Relaxed structures: Ba2Sr2Pd

One point defect at a time was put into Ba2Sr2Pd: Sr vacancy (10-fold site); H interstitial; N interstitial. The perfect cell has 30 atoms. Its lattice was held, and the atoms relaxed.

Ba2Sr2Pd (P4/mmm), relaxed in r2SCAN:
{"group": "P4/mmm", "cell": {"a": 6.344, "c": 6.216}, "sites": [["Ba", "2e", 0, 0.5, 0.5], ["Pd", "1b", 0, 0, 0.5], ["Sr", "1a", 0, 0, 0], ["Sr", "1c", 0.5, 0.5, 0]]}

Ba2Sr2Pd (P4/mmm), relaxed in PBEsol:
{"group": "P4/mmm", "cell": {"a": 6.2, "c": 6.087}, "sites": [["Ba", "2e", 0, 0.5, 0.5], ["Pd", "1b", 0, 0, 0.5], ["Sr", "1a", 0, 0, 0], ["Sr", "1c", 0.5, 0.5, 0]]}

A neutral Sr vacancy (10-fold site) in Ba2Sr2Pd (P4/mmm), 30-atom cell, relaxed in r2SCAN:
{"group": "C2/m", "cell": {"a": 17.764, "b": 12.688, "c": 13.958, "beta": 107.38}, "sites": [["Ba", "4f", 0.25, 0.25, 0.5], ["Ba", "4i", 0.0715, 0, 0.3467], ["Ba", "4i", 0.0855, 0.5, 0.3192], ["Ba", "4i", 0.2417, 0.5, 0.0188], ["Ba", "8j", 0.1033, 0.2528, 0.8281], ["Pd", "4i", 0.0416, 0, 0.9287], ["Pd", "4i", 0.0878, 0.5, 0.8348], ["Pd", "4i", 0.25, 0, 0.499], ["Sr", "2b", 0, 0.5, 0], ["Sr", "4h", 0, 0.2648, 0.5], ["Sr", "4i", 0.1685, 0, 0.6554], ["Sr", "4i", 0.1768, 0.5, 0.6732], ["Sr", "8j", 0.1078, 0.1665, 0.1137]]}

A neutral Sr vacancy (10-fold site) in Ba2Sr2Pd (P4/mmm), 30-atom cell, relaxed in PBEsol:
{"group": "C2/m", "cell": {"a": 17.376, "b": 12.399, "c": 13.661, "beta": 107.48}, "sites": [["Ba", "4f", 0.25, 0.25, 0.5], ["Ba", "4i", 0.0706, 0, 0.3464], ["Ba", "4i", 0.0857, 0.5, 0.3197], ["Ba", "4i", 0.2426, 0.5, 0.02], ["Ba", "8j", 0.1021, 0.2509, 0.8275], ["Pd", "4i", 0.0425, 0, 0.9266], ["Pd", "4i", 0.0878, 0.5, 0.8353], ["Pd", "4i", 0.2493, 0, 0.499], ["Sr", "2b", 0, 0.5, 0], ["Sr", "4h", 0, 0.2648, 0.5], ["Sr", "4i", 0.1676, 0, 0.6571], ["Sr", "4i", 0.1774, 0.5, 0.6744], ["Sr", "8j", 0.1086, 0.1671, 0.1139]]}

A neutral H interstitial in Ba2Sr2Pd (P4/mmm), 30-atom cell, relaxed in r2SCAN:
{"group": "C2/m", "cell": {"a": 17.764, "b": 12.688, "c": 13.958, "beta": 107.38}, "sites": [["Ba", "2c", 0, 0, 0.5], ["Ba", "2d", 0, 0.5, 0.5], ["Ba", "4g", 0, 0.2564, 0], ["Ba", "4i", 0.163, 0.5, 0.1615], ["Ba", "4i", 0.169, 0, 0.1666], ["Ba", "8j", 0.1656, 0.2525, 0.6696], ["H", "2b", 0, 0.5, 0], ["Pd", "4h", 0, 0.2499, 0.5], ["Pd", "8j", 0.166, 0.251, 0.1658], ["Sr", "4e", 0.25, 0.25, 0], ["Sr", "4i", 0.0779, 0.5, 0.8409], ["Sr", "4i", 0.0821, 0, 0.8346], ["Sr", "4i", 0.2499, 0.5, 0.4973], ["Sr", "8j", 0.0847, 0.249, 0.3344]]}

A neutral H interstitial in Ba2Sr2Pd (P4/mmm), 30-atom cell, relaxed in PBEsol:
{"group": "C2/m", "cell": {"a": 17.376, "b": 12.399, "c": 13.661, "beta": 107.48}, "sites": [["Ba", "2c", 0, 0, 0.5], ["Ba", "2d", 0, 0.5, 0.5], ["Ba", "4g", 0, 0.2577, 0], ["Ba", "4i", 0.1618, 0.5, 0.1604], ["Ba", "4i", 0.1691, 0, 0.1672], ["Ba", "8j", 0.1657, 0.2528, 0.6692], ["H", "2b", 0, 0.5, 0], ["Pd", "4h", 0, 0.25, 0.5], ["Pd", "8j", 0.1663, 0.2506, 0.1661], ["Sr", "4e", 0.25, 0.25, 0], ["Sr", "4i", 0.0783, 0.5, 0.8403], ["Sr", "4i", 0.0826, 0, 0.8347], ["Sr", "4i", 0.2497, 0.5, 0.497], ["Sr", "8j", 0.0846, 0.2487, 0.3343]]}

A neutral N interstitial in Ba2Sr2Pd (P4/mmm), 30-atom cell, relaxed in r2SCAN:
{"group": "C2/m", "cell": {"a": 17.764, "b": 12.688, "c": 13.958, "beta": 107.38}, "sites": [["Ba", "2c", 0, 0, 0.5], ["Ba", "2d", 0, 0.5, 0.5], ["Ba", "4g", 0, 0.2723, 0], ["Ba", "4i", 0.1523, 0.5, 0.149], ["Ba", "4i", 0.172, 0, 0.1677], ["Ba", "8j", 0.1638, 0.255, 0.6728], ["N", "2b", 0, 0.5, 0], ["Pd", "4h", 0, 0.2498, 0.5], ["Pd", "8j", 0.1672, 0.2494, 0.167], ["Sr", "4e", 0.25, 0.25, 0], ["Sr", "4i", 0.0656, 0.5, 0.8602], ["Sr", "4i", 0.0813, 0, 0.8377], ["Sr", "4i", 0.2479, 0.5, 0.4909], ["Sr", "8j", 0.087, 0.245, 0.3371]]}

A neutral N interstitial in Ba2Sr2Pd (P4/mmm), 30-atom cell, relaxed in PBEsol:
{"group": "C2/m", "cell": {"a": 17.376, "b": 12.399, "c": 13.661, "beta": 107.48}, "sites": [["Ba", "2c", 0, 0, 0.5], ["Ba", "2d", 0, 0.5, 0.5], ["Ba", "4g", 0, 0.2715, 0], ["Ba", "4i", 0.1525, 0.5, 0.1496], ["Ba", "4i", 0.1721, 0, 0.1678], ["Ba", "8j", 0.1638, 0.2546, 0.6723], ["N", "2b", 0, 0.5, 0], ["Pd", "4h", 0, 0.2499, 0.5], ["Pd", "8j", 0.1673, 0.2492, 0.1673], ["Sr", "4e", 0.25, 0.25, 0], ["Sr", "4i", 0.0667, 0.5, 0.858], ["Sr", "4i", 0.0811, 0, 0.8368], ["Sr", "4i", 0.248, 0.5, 0.4921], ["Sr", "8j", 0.0871, 0.2452, 0.3372]]}
